Crystal record: Gd2PdGa12 (P4/nbm)

The starting structure is that of La2PdGa12 (P4/nbm), with La replaced by Gd.

VASP relaxed the atoms and the lattice in PBE+U, with PBE PAW potentials (Ga_d, Pd, Gd), a 520 eV cutoff, Gaussian smearing of 0.1 eV, U = 6 eV on Gd f and 4×4×2 k-points along the computed cell's own vectors. The spins are collinear and spin–orbit coupling is left out, so no moment has an orbital part. An atom's moment is the part within a sphere round it, so the atoms' moments needn't add up to the cell's. In a test, a search of spin orders like the one below ended with antiparallel spins for three in four known antiferromagnets, and with parallel ones for seven in eight ferromagnets.

Computing times, on virtual CPUs of a shared Intel Xeon server
Method | k-points | Work | Runs | Total CPU time
PBE+U (VASP) | 4×4×2 | 1 cell of 30 atoms, relaxed | 7 | 30 h
A total includes any relaxation, mostly from another method's geometry, and further runs for band edges, spin states, other properties or references, whose cells and meshes can differ.

The PBE+U formation energy is against the pure elements, each relaxed by the same method, and has no fitted corrections. In a test on known compounds, such values lay typically 0.05 eV per atom from measured enthalpies, and over 0.18 in one case of ten. It doesn't show whether the crystal is stable against other compounds.

Property | Method and value
Net spin moment of the 30-atom cell | PBE+U gives 0.00 μB
Formation energy | PBE+U gives −0.383 eV/atom
Volume | PBE+U gives 19.48 Å³ per atom

In PBE+U the state given has antiparallel spins that cancel, and no gap or one of under 0.1 eV. Its spins started with sizes of 7 μB on Gd. The crystal was first relaxed from a start with parallel spins, and two other patterns of signs were then tried at that geometry. The lower lay 4 meV per atom of Gd below the first state, so it was relaxed in its turn and is the one given. The first had parallel spins, with a net moment of 28.62 μB for this cell. So small a difference leaves the true order open. The relaxation kept the symmetry of the atoms and their starting spins. Any distortions of under 0.02 Å were then averaged out.

The crystal is tetragonal (P4/nbm). Its 30-atom cell in POSCAR format:
Gd2PdGa12
1.0
6.1666 0 0
0 6.1666 0
0 0 15.3658
Ga Pd Gd
24 2 4
Direct
0.2499 0.2501 0.9101
0.7501 0.7499 0.9101
0.3343 0.8343 0.4311
0.1657 0.6657 0.5689
0.2501 0.7501 0.9101
0.8343 0.6657 0.4311
0 0 0.6524
0.6657 0.1657 0.4311
0.3343 0.1657 0.5689
0 0 0.8122
0.5 0.5 0.3476
0.8343 0.3343 0.5689
0.6657 0.8343 0.5689
0 0 0.1878
0.7499 0.7501 0.0899
0.5 0.5 0.6524
0.7499 0.2499 0.9101
0.2501 0.2499 0.0899
0.2499 0.7499 0.0899
0.5 0.5 0.1878
0.1657 0.3343 0.4311
0.5 0.5 0.8122
0.7501 0.2501 0.0899
0 0 0.3476
0 0.5 0
0.5 0 0
0 0.5 0.7581
0 0.5 0.2419
0.5 0 0.7581
0.5 0 0.2419

Spin moments in μB, in the same order of atoms:
PBE+U: −0.01 −0.01 0.00 0.00 −0.01 0.00 −0.01 0.00 0.00 −0.01 0.01 0.00 0.00 0.01 0.01 −0.01 −0.01 0.01 0.01 0.01 0.00 −0.01 0.01 0.01 0.00 0.00 6.94 −6.94 6.94 −6.94